Relaxed structures: AlAs

In AlAs, a fraction x of the As atoms was replaced by P. Every composition used one cell of 12 atoms with 6 of these sites, and the atoms and the lattice relaxed.

Al6As5P (Cm), relaxed in LDA (GPAW):
{"group": "Cm", "cell": {"a": 6.861, "b": 11.884, "c": 6.861, "beta": 109.46}, "sites": [["Al", "2a", 0.0078, 0.5, 0.5029], ["Al", "2a", 0.4975, 0.5, 0.9916], ["Al", "4b", 0, 0.3331, 0.0005], ["Al", "4b", 0.4973, 0.3377, 0.5022], ["As", "2a", 0.3745, 0, 0.1255], ["As", "4b", 0.3749, 0.1671, 0.6244], ["As", "4b", 0.3754, 0.3346, 0.1253], ["P", "2a", 0.3748, 0.5, 0.6251]]}

Al3AsP2 (Cc), relaxed in LDA (GPAW):
{"group": "Cc", "cell": {"a": 6.737, "b": 11.672, "c": 6.737, "beta": 109.45}, "sites": [["Al", "4a", 0.2421, 0.417, 0.9967], ["Al", "4a", 0.2528, 0.2545, 0.4974], ["Al", "4a", 0.2552, 0.0879, 0.006], ["As", "4a", 0.1249, 0.0844, 0.6245], ["P", "4a", 0.1247, 0.2518, 0.1253], ["P", "4a", 0.1253, 0.417, 0.6251]]}

Al6AsP5 (Cm), relaxed in LDA (GPAW):
{"group": "Cm", "cell": {"a": 6.698, "b": 11.602, "c": 6.698, "beta": 109.46}, "sites": [["Al", "2a", 0.1643, 0, 0.4918], ["Al", "2a", 0.1745, 0.5, 0.0029], ["Al", "4b", 0.1639, 0.171, 0.0022], ["Al", "4b", 0.1667, 0.3335, 0.5004], ["As", "2a", 0.2914, 0, 0.8752], ["P", "2a", 0.2914, 0.5, 0.3754], ["P", "4b", 0.2916, 0.3338, 0.8745], ["P", "4b", 0.2919, 0.1679, 0.3752]]}
